Relaxed structures: InClBr2

In InClBr2, a fraction x of the Cl atoms was replaced by I. Every composition used one cell of 8 atoms with 2 of these sites, and the atoms and the lattice relaxed.

InClBr2 (Cm), relaxed in HSE06+D3 (VASP):
{"group": "Cm", "cell": {"a": 6.637, "b": 11.672, "c": 6.75, "beta": 108.4}, "sites": [["Br", "2a", 0.2315, 0, 0.2403], ["Br", "2a", 0.2807, 0.5, 0.7535], ["Br", "4b", 0.2474, 0.3272, 0.2403], ["Cl", "4b", 0.2446, 0.1848, 0.7767], ["In", "4b", 0.0008, 0.1669, 0.0001]]}

InClBr2 (Cm), relaxed in rVV10 (our DFT code):
{"group": "Cm", "cell": {"a": 6.673, "b": 11.755, "c": 6.522, "beta": 109.35}, "sites": [["Br", "2a", 0.245, 0, 0.2576], ["Br", "2a", 0.2671, 0.5, 0.7388], ["Br", "4b", 0.2481, 0.331, 0.2542], ["Cl", "4b", 0.243, 0.1815, 0.7614], ["In", "4b", 0.0018, 0.1667, 0.0002]]}

InClBr2 (Cm), relaxed in r2SCAN+D3(BJ) (our DFT code):
{"group": "Cm", "cell": {"a": 6.601, "b": 11.618, "c": 6.592, "beta": 108.97}, "sites": [["Br", "2a", 0.2387, 0, 0.2479], ["Br", "2a", 0.2735, 0.5, 0.7464], ["Br", "4b", 0.2485, 0.329, 0.2473], ["Cl", "4b", 0.2433, 0.1833, 0.7693], ["In", "4b", 0.001, 0.1668, 0.0002]]}

InClBr2 (Cm), relaxed in LDA (CP2K):
{"group": "Cm", "cell": {"a": 6.506, "b": 11.486, "c": 6.392, "beta": 109.17}, "sites": [["Br", "2a", 0.244, 0, 0.2549], ["Br", "2a", 0.269, 0.5, 0.7401], ["Br", "4b", 0.2485, 0.3305, 0.2543], ["Cl", "4b", 0.2423, 0.1829, 0.7618], ["In", "4b", 0.0016, 0.1668, 0.0004]]}

In2IClBr4 (P1), relaxed in rVV10 (our DFT code):
8
Lattice="3.3437 -5.855 -0.0302 3.5438 5.9689 0.0664 -2.2466 0.0141 6.3823" pbc="T T T"
Cl 4.718 2.148 1.462
Br 1.046 -0.037 1.591
I 4.537 -1.875 1.699
Br -0.026 -1.994 4.754
Br 3.619 0.16 4.784
Br 0.077 2.049 4.838
In 1.138 -3.898 6.357
In 1.285 3.974 6.393

In2IClBr4 (P1), relaxed in LDA (CP2K):
8
Lattice="3.2586 -5.7107 -0.0156 3.4692 5.8306 0.0713 -2.1748 0.006 6.2978" pbc="T T T"
Cl 4.616 2.111 1.432
Br 1.009 -0.038 1.547
I 4.431 -1.837 1.692
Br -0.014 -1.965 4.705
Br 3.57 0.15 4.76
Br 0.096 2.009 4.799
In 1.126 -3.8 6.283
In 1.279 3.879 6.318

InIBr2 (Cm), relaxed in rVV10 (our DFT code):
{"group": "Cm", "cell": {"a": 7.047, "b": 12.112, "c": 6.918, "beta": 109.25}, "sites": [["Br", "2a", 0.2378, 0, 0.232], ["Br", "2a", 0.2788, 0.5, 0.7459], ["Br", "4b", 0.2414, 0.1778, 0.7491], ["I", "4b", 0.2485, 0.3364, 0.2554], ["In", "4b", 0.0028, 0.1652, 0.9925]]}

InIBr2 (Cm), relaxed in r2SCAN+D3(BJ) (our DFT code):
{"group": "Cm", "cell": {"a": 6.994, "b": 11.981, "c": 7.014, "beta": 108.91}, "sites": [["Br", "2a", 0.2305, 0, 0.2205], ["Br", "2a", 0.2878, 0.5, 0.7542], ["Br", "4b", 0.2408, 0.1813, 0.7583], ["I", "4b", 0.2493, 0.334, 0.2478], ["In", "4b", 0.0019, 0.1653, 0.9925]]}

InIBr2 (Cm), relaxed in LDA (CP2K):
{"group": "Cm", "cell": {"a": 6.897, "b": 11.829, "c": 6.827, "beta": 108.92}, "sites": [["Br", "2a", 0.2351, 0, 0.225], ["Br", "2a", 0.2852, 0.5, 0.7487], ["Br", "4b", 0.2404, 0.1809, 0.7522], ["I", "4b", 0.2484, 0.3358, 0.2538], ["In", "4b", 0.0021, 0.1655, 0.9931]]}
